Relaxed structures: CsH

Biaxial strain was applied to CsH in the (111) plane. Positive strain is tensile. The atoms and the rest of the lattice relaxed, so that the only stress is the imposed one.

CsH (Pm-3m), relaxed in PBEsol (VASP):
{"group": "Pm-3m", "cell": {"a": 3.73}, "sites": [["Cs", "1a", 0, 0, 0], ["H", "1b", 0.5, 0.5, 0.5]]}

CsH (Pm-3m), relaxed in LDA (Quantum ESPRESSO):
{"group": "Pm-3m", "cell": {"a": 3.632}, "sites": [["Cs", "1a", 0, 0, 0], ["H", "1b", 0.5, 0.5, 0.5]]}

CsH (Pm-3m), +1% biaxial strain in the (111) plane, relaxed in PBEsol (VASP):
{"group": "R-3m", "cell": {"a": 5.328, "c": 6.411}, "sites": [["Cs", "3a", 0, 0, 0], ["H", "3b", 0, 0, 0.5]]}

CsH (Pm-3m), +1% biaxial strain in the (111) plane, relaxed in r2SCAN (GPAW):
{"group": "R-3m", "cell": {"a": 5.453, "c": 6.556}, "sites": [["Cs", "3a", 0, 0, 0], ["H", "3b", 0, 0, 0.5]]}

CsH (Pm-3m), +1% biaxial strain in the (111) plane, relaxed in vdW-DF-C09 (SIESTA):
{"group": "R-3m", "cell": {"a": 5.327, "c": 6.41}, "sites": [["Cs", "3a", 0, 0, 0], ["H", "3b", 0, 0, 0.5]]}

CsH (Pm-3m), +2% biaxial strain in the (111) plane, relaxed in PBEsol (VASP):
{"group": "R-3m", "cell": {"a": 5.381, "c": 6.369}, "sites": [["Cs", "3a", 0, 0, 0], ["H", "3b", 0, 0, 0.5]]}

CsH (Pm-3m), +2% biaxial strain in the (111) plane, relaxed in r2SCAN (GPAW):
{"group": "R-3m", "cell": {"a": 5.507, "c": 6.506}, "sites": [["Cs", "3a", 0, 0, 0], ["H", "3b", 0, 0, 0.5]]}

CsH (Pm-3m), +2% biaxial strain in the (111) plane, relaxed in vdW-DF-C09 (SIESTA):
{"group": "R-3m", "cell": {"a": 5.379, "c": 6.367}, "sites": [["Cs", "3a", 0, 0, 0], ["H", "3b", 0, 0, 0.5]]}

CsH (Pm-3m), +3% biaxial strain in the (111) plane, relaxed in PBEsol (VASP):
{"group": "R-3m", "cell": {"a": 5.434, "c": 6.331}, "sites": [["Cs", "3a", 0, 0, 0], ["H", "3b", 0, 0, 0.5]]}

CsH (Pm-3m), +3% biaxial strain in the (111) plane, relaxed in LDA (Quantum ESPRESSO):
{"group": "R-3m", "cell": {"a": 5.291, "c": 6.177}, "sites": [["Cs", "3a", 0, 0, 0], ["H", "3b", 0, 0, 0.5]]}

CsH (Pm-3m), +3% biaxial strain in the (111) plane, relaxed in r2SCAN (GPAW):
{"group": "R-3m", "cell": {"a": 5.561, "c": 6.462}, "sites": [["Cs", "3a", 0, 0, 0], ["H", "3b", 0, 0, 0.5]]}

CsH (Pm-3m), +3% biaxial strain in the (111) plane, relaxed in vdW-DF-C09 (SIESTA):
{"group": "R-3m", "cell": {"a": 5.432, "c": 6.326}, "sites": [["Cs", "3a", 0, 0, 0], ["H", "3b", 0, 0, 0.5]]}

CsH (Pm-3m), +3% biaxial strain in the (111) plane, other dimensions held, relaxed in PBEsol (VASP):
{"group": "R-3m", "cell": {"a": 5.434, "c": 6.461}, "sites": [["Cs", "3a", 0, 0, 0], ["H", "3b", 0, 0, 0.5]]}

CsH (Pm-3m), +3% biaxial strain in the (111) plane, other dimensions held, relaxed in r2SCAN (GPAW):
{"group": "R-3m", "cell": {"a": 5.561, "c": 6.612}, "sites": [["Cs", "3a", 0, 0, 0], ["H", "3b", 0, 0, 0.5]]}

CsH (Pm-3m), +3% biaxial strain in the (111) plane, other dimensions held, relaxed in vdW-DF-C09 (SIESTA):
{"group": "R-3m", "cell": {"a": 5.432, "c": 6.459}, "sites": [["Cs", "3a", 0, 0, 0], ["H", "3b", 0, 0, 0.5]]}
